Relaxed structures: HfGeS

Films of HfGeS with (100) faces were cut to different thicknesses. Each has the bulk's composition, and bare surfaces. The in-plane lattice was held at the bulk's, and all atoms relaxed.

HfGeS (P4/nmm), relaxed in PBEsol:
{"group": "P4/nmm", "origin": 2, "cell": {"a": 3.585, "c": 7.9}, "sites": [["Ge", "2a", 0.25, 0.75, 0], ["Hf", "2c", 0.25, 0.25, 0.7246], ["S", "2c", 0.25, 0.25, 0.3812]]}

The (100) surface of HfGeS (P4/nmm), 3.6 Å film, relaxed in PBEsol:
6
Lattice="3.5845 0 0 0 7.9009 0 0 0 14.7923" pbc="T T F"
S 0 3.555 5.881
Ge 1.792 7.398 6.723
Hf 1.792 2.483 7.282
Hf 0 5.418 7.51
Ge 0 0.502 8.07
S 1.792 4.345 8.911

The (100) surface of HfGeS (P4/nmm), 5.4 Å film, relaxed in PBEsol:
9
Lattice="3.5845 0 0 0 7.9009 0 0 0 16.5847" pbc="T T F"
Ge 1.792 7.836 6.344
S 0 3.086 6.508
Hf 0 5.618 6.714
Ge 0 0.023 8.292
Hf 1.792 2.326 8.292
S 1.792 4.911 8.292
Hf 0 5.618 9.871
S 0 3.086 10.076
Ge 1.792 7.836 10.24

The (100) surface of HfGeS (P4/nmm), 7.2 Å film, relaxed in PBEsol:
12
Lattice="3.5845 0 0 0 7.9009 0 0 0 18.377" pbc="T T F"
S 0 3.123 6.315
Ge 1.792 7.677 6.345
Hf 0 5.558 6.947
Hf 1.792 2.266 8
Ge 0 0.046 8.172
S 1.792 4.918 8.559
S 0 2.983 9.818
Ge 1.792 7.855 10.205
Hf 0 5.635 10.377
Hf 1.792 2.343 11.43
Ge 0 0.224 12.032
S 1.792 4.778 12.062

The (100) surface of HfGeS (P4/nmm), 9.0 Å film, relaxed in PBEsol:
15
Lattice="3.5845 0 0 0 7.9009 0 0 0 20.1693" pbc="T T F"
Ge 1.792 7.72 6.266
S 0 3.091 6.477
Hf 0 5.602 6.818
Ge 0 0.057 8.155
Hf 1.792 2.269 8.188
S 1.792 4.886 8.437
Ge 1.792 0.091 10.085
S 0 3.019 10.085
Hf 0 5.78 10.085
S 1.792 4.886 11.732
Ge 0 0.057 12.015
Hf 1.792 2.269 11.982
Hf 0 5.602 13.352
S 0 3.091 13.693
Ge 1.792 7.72 13.903
